Mn2CoAgSb2 (R3m)

The starting structure is that of NiMnSb (F-43m), with Ni replaced by equal parts of Co and Ag in one ordered arrangement.

Method
The geometry is from PBE (VASP, 500 eV cutoff) under symmetry constraints. Values from the machine-learned potential MACE-MPA-0 follow a separate relaxation.

Computing times, on virtual CPUs of a shared server
Method | k-points | One run
PBE (VASP) | 9×9×9 | 3.3 min on 4 CPUs
MACE-MPA-0 | n/a | under 1 s on 1 CPU
One run is the wall time to compute the 6-atom cell from scratch, at fixed geometry with those k-points, plus any analysis of its bands, orbitals and charges, which differs between methods.

The density of states is a broadened average over interpolated bands, and can be 20% or more from the value at the Fermi level itself. The formation energy's elemental references include antiferromagnetic fcc Mn. Bulk Mn2CoAgSb2 was computed with parallel spins. At its relaxed geometry under PBE, one antiparallel start ends about 55 meV per magnetic atom higher, and no other order was tried.

Structure
The crystal is trigonal, R3m (No. 160, hexagonal axes), with a = 4.294 Å, c = 21.584 Å. Its sites are Mn 3a (0, 0, 0.3693), 3a (0, 0, 0.8854); Co 3a (0, 0, 0.9972); Ag 3a (0, 0, 0.5018); Sb 3a (0, 0, 0.1135), 3a (0, 0, 0.6328).

Properties
Property | PBE | MACE-MPA-0
Formation energy (eV/atom) | 0.058 | 0.037
Spin moment per atom (μB) | 1.34 | n/a
Volume per atom (Å³) | 19.14 | 19.42
Bulk modulus (GPa) | n/a | 86
Density of states at E_F (states/eV per atom) | 0.34 | n/a

It has no band gap in PBE, and the states at the Fermi level are mainly Co d and Mn d.

Stability
At 0 K, MACE-MPA-0 finds no imaginary vibration in a supercell of 24 atoms. In PBE it is unstable against its elements.